Monoclinic SrGaTaO5 from first principles

The starting structure is a calculated one from the Alexandria database (agm005065356).

Our DFT code relaxed the cell in HSE06, with our DFT code's soft PAW datasets, plane waves to 420 eV, Gaussian smearing of 0.02 eV. A copy was also relaxed with r2SCAN (our DFT code) and the machine-learned potential MACE-MPA-0+D3(BJ).

Computing times, on virtual CPUs of a shared AMD EPYC server
Method | k-points | One run
HSE06 (our DFT code) | 5×5×4 | 75 s on 4 CPUs
HSE06 (VASP) | 3×3×2 | not given
r2SCAN (our DFT code) | 5×5×4 | 87 s on 1 CPU
SCAN+rVV10 (VASP) | 5×5×4 | not given
r2SCAN (our DFT code, second run) | 5×5×4 | 59 s on 1 CPU
N12-SX (VASP) | 3×3×2 | not given
MACE-MPA-0+D3(BJ) | n/a | under 1 s on 1 CPU
One run is the wall time to compute the 16-atom cell from scratch, at fixed geometry with those k-points, plus any analysis of its bands, orbitals and charges, which differs between methods. Semilocal runs correct the energies, forces and stresses of HSE06 (VASP) for a coarse k-mesh, and a single run's time leaves them out.

The crystal is monoclinic (C2/c). Its primitive cell in POSCAR format:
SrGaTaO5
1.0
3.4789 -4.6169 0.0013
3.4789 4.6169 0.0013
-3.115 0 6.826
O Ga Sr Ta
10 2 2 2
Direct
0.9392 0.0608 0.75
0.0608 0.9392 0.25
0.8923 0.2948 0.099
0.1077 0.7052 0.901
0.7052 0.1077 0.401
0.2948 0.8923 0.599
0.76 0.6431 0.4089
0.24 0.3569 0.5911
0.3569 0.24 0.0911
0.6431 0.76 0.9089
0.3139 0.6861 0.75
0.6861 0.3139 0.25
0.6712 0.3288 0.75
0.3288 0.6712 0.25
0 0 0.5
0 0 0

At 0 K, PBEsol in our DFT code finds no imaginary vibration at the zone centre.

Property | Method and value
Band gap (eV) | HSE06 gives 5.27, r2SCAN gives 4.17
Formation energy (eV/atom) | HSE06 gives −2.797, r2SCAN gives −2.948, MACE-MPA-0+D3(BJ) gives −2.911
Volume per atom (Å³) | HSE06 gives 13.71, r2SCAN gives 13.64, MACE-MPA-0+D3(BJ) gives 13.86
Bulk modulus (GPa) | MACE-MPA-0+D3(BJ) gives 109
Harmonic-mean electron mass (m_e) | r2SCAN gives 0.753

In HSE06 the gap is indirect; the conduction edge is mainly Ta d.